Computed properties of Zn2GaAl2 (P-3m1)

This crystal was built from Pd2GaAl2 (P-3m1) by replacing Pd by Zn.

The geometry is from r2SCAN (500 eV cutoff) under symmetry constraints. Values from the hybrid HSE06 follow a separate relaxation.

Computing times, on virtual CPUs of a shared AMD EPYC server
Method | k-points | One run
r2SCAN | 10×10×7 | 35 s on 1 CPU
r2SCAN+D3(BJ) | 10×10×7 | 20 s on 1 CPU
HSE06 | 8×8×6 | 44 s on 2 CPUs
One run is the wall time to compute the 5-atom cell from scratch, at fixed geometry with those k-points, plus any analysis of its bands, orbitals and charges, which differs between methods.

A machine-learned potential finds that this structure, once disturbed, distorts and gains at least 34 meV per atom. The plasma energy is the unscreened one, from the bands' slopes on the Fermi surface, which was sampled on a fine grid of its own, and not on the k-mesh. It is not the plasmon's energy, which is shifted by transitions between bands. Among metals that have been measured, Drude fits to optical data mostly come within 10% of such values for simple and noble metals. They are up to about 40% lower for transition metals and their compounds, and lower still for strongly correlated ones. The mean over directions is a root mean square. The product ρλ of resistivity and mean free path follows from the Fermi surface alone, which was sampled on a fine grid of its own, and not on the k-mesh. It assumes one mean free path λ for all electrons, and gives neither ρ nor λ by itself. The smaller it is, the less resistivity a thin film's or wire's surfaces add. As a guide to real films it is rough: among metals that have been measured, fits to resistivity against thickness match it for some, and are larger for most, at times tenfold. The mean over directions is a harmonic one. HSE06 tends to make a metal's bands too wide and its moments too large, so a GGA is often nearer to measurement.

The crystal is trigonal (P-3m1). Its primitive cell in extended XYZ format, in Å:
5
Lattice="4.1804 0 0 -2.0902 3.6203 0 0 0 5.757" pbc="T T T"
Al 0 2.414 3.678
Al 2.09 1.207 2.079
Ga 0 0 0
Zn 0 2.414 1.091
Zn 2.09 1.207 4.666

Property | r2SCAN | HSE06
Formation energy (eV/atom) | 0.162 | 0.169
Volume per atom (Å³) | 17.43 | 18.14
Drude plasma energy (mean over directions), in eV | 9.41 | n/a
Resistivity times mean free path, ρλ (mean over directions), in 10⁻¹⁶ Ω m² | 7.5 | n/a

It has no band gap in r2SCAN. It has none in HSE06 either.

At 0 K, the machine-learned potential SevenNet-l3i5 finds it unstable against strain. In r2SCAN it is unstable against its elements.